Relaxed structures: PdS2

One point defect at a time was put into a sheet of PdS2: S vacancy; Pd vacancy; S-on-Pd antisite. The perfect cell has 24 atoms. Its lattice was held, and the atoms relaxed.

A sheet of PdS2, relaxed in r2SCAN (VASP):
24
Lattice="5.5382 10.856 0 -11.0764 0 0 0 0 14.2527" pbc="T T F"
S -8.918 0.559 6.489
S -3.38 0.559 6.489
S -6.149 2.155 6.489
S -0.611 2.155 6.489
S -3.38 5.987 6.489
S 2.158 5.987 6.489
S -6.149 7.583 6.489
S -0.611 7.583 6.489
Pd -5.538 0 7.126
Pd 0 0 7.126
Pd -8.307 2.714 7.126
Pd -2.769 2.714 7.126
Pd -5.538 5.428 7.126
Pd 0 5.428 7.126
Pd -2.769 8.142 7.126
Pd 2.769 8.142 7.126
S -4.927 3.273 7.764
S 0.611 3.273 7.764
S -7.696 4.869 7.764
S -2.158 4.869 7.764
S -4.927 8.701 7.764
S 0.611 8.701 7.764
S -2.158 10.297 7.764
S 3.38 10.297 7.764

A sheet of PdS2, relaxed in PBEsol (VASP):
24
Lattice="5.4985 10.7878 0 -10.997 0 0 0 0 14.2527" pbc="T T F"
S -8.864 0.566 6.493
S -3.365 0.566 6.493
S -6.115 2.131 6.493
S -0.616 2.131 6.493
S -3.365 5.96 6.493
S 2.133 5.96 6.493
S -6.115 7.525 6.493
S -0.616 7.525 6.493
Pd -5.498 0 7.126
Pd 0 0 7.126
Pd -8.248 2.697 7.126
Pd -2.749 2.697 7.126
Pd -5.498 5.394 7.126
Pd 0 5.394 7.126
Pd -2.749 8.091 7.126
Pd 2.749 8.091 7.126
S -4.882 3.263 7.76
S 0.616 3.263 7.76
S -7.632 4.828 7.76
S -2.133 4.828 7.76
S -4.882 8.657 7.76
S 0.616 8.657 7.76
S -2.133 10.222 7.76
S 3.365 10.222 7.76

A neutral S vacancy in a sheet of PdS2, 24-atom cell, relaxed in r2SCAN (VASP):
23
Lattice="5.5382 10.856 0 -11.0764 0 0 0 0 14.2527" pbc="T T F"
S -3.375 0.569 6.42
S -8.824 0.625 6.518
S -0.585 2.187 6.482
S -3.396 5.967 6.511
S -0.626 7.596 6.528
S 2.143 5.998 6.575
S -6.136 7.52 6.568
Pd -11.031 0.023 7.071
Pd -2.794 2.678 7.063
Pd -5.592 5.316 7.074
Pd 2.776 8.165 7.125
Pd -5.467 0.15 7.243
Pd -8.254 2.769 7.225
Pd -0.009 5.437 7.2
Pd -2.764 8.157 7.166
S -5.192 2.896 7.436
S 0.614 8.815 7.699
S 3.422 10.321 7.673
S 0.654 3.266 7.777
S -2.22 4.82 7.774
S -7.688 4.896 7.845
S -4.914 8.72 7.774
S -2.128 10.365 7.82

A neutral S vacancy in a sheet of PdS2, 24-atom cell, relaxed in PBEsol (VASP):
23
Lattice="5.4985 10.7878 0 -10.997 0 0 0 0 14.2527" pbc="T T F"
S -3.375 0.589 6.424
S -8.778 0.627 6.503
S -0.594 2.172 6.483
S -3.374 5.939 6.521
S -0.626 7.534 6.55
S 2.123 5.965 6.594
S -6.105 7.453 6.569
Pd -10.958 0.026 7.051
Pd -2.769 2.67 7.071
Pd -5.542 5.274 7.072
Pd 2.753 8.114 7.126
Pd -5.444 0.164 7.247
Pd -8.185 2.739 7.213
Pd -0.005 5.4 7.217
Pd -2.745 8.107 7.165
S -5.149 2.871 7.451
S 0.619 8.782 7.702
S 3.401 10.251 7.656
S 0.668 3.25 7.773
S -7.611 4.842 7.843
S -2.189 4.782 7.782
S -4.874 8.681 7.752
S -2.115 10.289 7.803

A neutral Pd vacancy in a sheet of PdS2, 24-atom cell, relaxed in r2SCAN (VASP):
23
Lattice="5.5382 10.856 0 -11.0764 0 0 0 0 14.2527" pbc="T T F"
S -3.397 0.561 6.506
S -0.597 2.162 6.517
S -3.379 5.992 6.502
S 2.18 5.973 6.481
S -6.138 7.592 6.475
S -0.618 7.591 6.496
S -8.918 0.599 6.579
S -6.228 2.145 6.625
Pd -11.059 0.007 7.145
Pd -2.769 2.714 7.126
Pd -5.556 5.421 7.107
Pd 0.009 5.414 7.078
Pd -2.775 8.148 7.141
Pd 2.775 8.136 7.112
Pd -5.547 0.014 7.174
S 0.69 3.283 7.628
S -4.941 3.266 7.736
S -7.696 4.829 7.673
S -2.141 4.867 7.747
S -4.938 8.692 7.778
S 0.618 8.693 7.757
S -2.18 10.311 7.772
S 3.379 10.292 7.75

A neutral Pd vacancy in a sheet of PdS2, 24-atom cell, relaxed in PBEsol (VASP):
23
Lattice="5.4985 10.7878 0 -10.997 0 0 0 0 14.2527" pbc="T T F"
S 2.155 5.948 6.445
S -3.393 0.569 6.515
S -0.603 2.133 6.514
S -3.364 5.968 6.515
S -6.1 7.533 6.476
S -0.628 7.537 6.501
S -8.85 0.654 6.651
S -6.235 2.12 6.682
Pd 0.013 5.381 7.049
Pd -2.749 2.697 7.126
Pd -5.517 5.384 7.097
Pd 2.758 8.08 7.101
Pd -10.978 0.01 7.155
Pd -5.512 0.013 7.204
Pd -2.758 8.102 7.151
S 0.736 3.274 7.571
S -7.646 4.74 7.602
S -4.895 3.261 7.738
S -2.106 4.825 7.738
S 3.364 10.213 7.738
S -4.897 8.649 7.777
S 0.628 8.645 7.752
S -2.155 10.234 7.808

A neutral S-on-Pd antisite in a sheet of PdS2, 24-atom cell, relaxed in r2SCAN (VASP):
24
Lattice="5.5382 10.856 0 -11.0764 0 0 0 0 14.2527" pbc="T T F"
S -6.074 2.135 6.321
S -8.906 0.497 6.353
S -3.337 0.555 6.464
S -3.402 5.969 6.481
S -6.161 7.575 6.51
S -0.6 7.567 6.491
S -0.57 2.207 6.553
S 2.148 5.983 6.593
Pd 0.023 10.848 7.041
Pd -11.051 0.014 7.108
S -8.307 2.714 7.126
Pd -2.769 2.714 7.126
Pd -5.563 5.414 7.145
Pd -2.767 8.132 7.091
Pd -0.023 5.436 7.212
Pd 2.767 8.152 7.162
S -4.968 3.221 7.7
S -4.916 8.709 7.743
S -2.148 10.301 7.66
S -2.201 4.873 7.789
S 0.6 8.717 7.762
S 3.402 10.315 7.772
S 0.536 3.293 7.932
S -7.709 4.931 7.9

A neutral S-on-Pd antisite in a sheet of PdS2, 24-atom cell, relaxed in PBEsol (VASP):
24
Lattice="5.4985 10.7878 0 -10.997 0 0 0 0 14.2527" pbc="T T F"
S -8.847 0.506 6.346
S -6.044 2.105 6.314
S -3.322 0.564 6.466
S -3.391 5.94 6.489
S -6.127 7.514 6.517
S -0.605 7.51 6.494
S -0.569 2.191 6.563
S 2.123 5.955 6.603
Pd 0.023 10.778 7.038
Pd -10.968 0.018 7.102
S -8.248 2.697 7.126
Pd -2.749 2.697 7.126
Pd -2.748 8.08 7.09
Pd -5.527 5.376 7.15
Pd -0.023 5.404 7.215
Pd 2.748 8.102 7.163
S -2.123 10.227 7.65
S -4.929 3.203 7.69
S -4.87 8.667 7.735
S -2.177 4.83 7.786
S 0.605 8.672 7.759
S 3.391 10.241 7.763
S 0.545 3.289 7.938
S -7.648 4.888 7.907
